Relaxed structures: In2Si2O7

Films of In2Si2O7 with (110) faces were cut to different thicknesses. Each has the bulk's composition, and bare surfaces. The in-plane lattice was held at the bulk's, and all atoms relaxed.

In2Si2O7 (C2/m), relaxed in LDA (Quantum ESPRESSO):
{"group": "C2/m", "cell": {"a": 6.56, "b": 8.541, "c": 4.684, "beta": 102.55}, "sites": [["In", "4g", 0, 0.3069, 0], ["O", "2c", 0, 0, 0.5], ["O", "4i", 0.1065, 0.5, 0.2812], ["O", "8j", 0.2367, 0.1577, 0.219], ["Si", "4i", 0.2232, 0, 0.4107]]}

The (110) surface of In2Si2O7 (C2/m), 5.1 Å film, relaxed in LDA (Quantum ESPRESSO):
11
Lattice="4.6843 -0.0023 0 -0.7098 5.3377 0 0 0 17.0528" pbc="T T F"
O 1.523 1.022 6.477
O 3.277 3.212 6.453
In -0.113 4.656 7.056
Si 2.282 2.223 7.286
O 1.191 3.269 7.974
O 3.049 1.504 8.526
O -0.487 5.079 9.079
Si 3.815 0.786 9.766
In 0.817 3.692 9.997
O -0.111 1.988 10.576
O 2.11 5.134 10.599

The (110) surface of In2Si2O7 (C2/m), 10.3 Å film, relaxed in LDA (Quantum ESPRESSO):
22
Lattice="4.6843 -0.0023 0 -0.7098 5.3377 0 0 0 22.1915" pbc="T T F"
O 3.205 3.267 6.387
O 1.573 0.987 6.625
In -0.095 4.593 7.073
Si 2.315 2.263 7.318
O 1.208 3.252 8.071
O 3.3 1.699 8.487
O 3.944 4.836 9.025
Si 3.776 0.712 9.67
In 0.69 3.589 10.113
O 2.502 0.068 10.431
O -0.014 1.664 10.647
O 2.133 2.852 11.544
O -0.382 4.448 11.76
In 1.429 0.927 12.079
Si 3.028 3.802 12.522
O 2.149 5.016 13.166
O 3.503 2.815 13.705
O 0.911 1.264 14.121
Si -0.196 2.253 14.873
In 1.504 5.261 15.119
O 0.546 3.529 15.566
O 3.598 1.247 15.804

The (110) surface of In2Si2O7 (C2/m), 15.4 Å film, relaxed in LDA (Quantum ESPRESSO):
33
Lattice="4.6843 -0.0023 0 -0.7098 5.3377 0 0 0 27.3302" pbc="T T F"
O 3.202 3.259 6.389
O 1.565 0.992 6.617
In -0.104 4.598 7.06
Si 2.304 2.264 7.321
O 1.197 3.259 8.066
O 3.264 1.701 8.509
O 3.938 4.851 9.004
Si 3.774 0.713 9.678
In 0.683 3.596 10.108
O 2.504 0.063 10.454
O -0.016 1.687 10.639
O 2.096 2.855 11.635
O -0.472 4.525 11.651
In 1.409 0.912 12.091
Si 3.021 3.865 12.521
O 2.097 5 13.244
O 3.755 3.01 13.665
O 0.729 1.022 14.086
Si -0.195 2.157 14.809
In 1.417 5.11 15.239
O 3.298 1.497 15.679
O 0.73 3.167 15.695
O 2.842 4.334 16.691
O 1.032 0.621 16.876
In 2.143 2.426 17.222
Si 3.736 5.306 17.652
O 3.572 1.168 18.326
O -0.438 4.321 18.822
O 1.629 2.762 19.264
Si 0.522 3.758 20.009
In 2.929 1.424 20.271
O 1.26 5.03 20.713
O 4.308 2.76 20.942
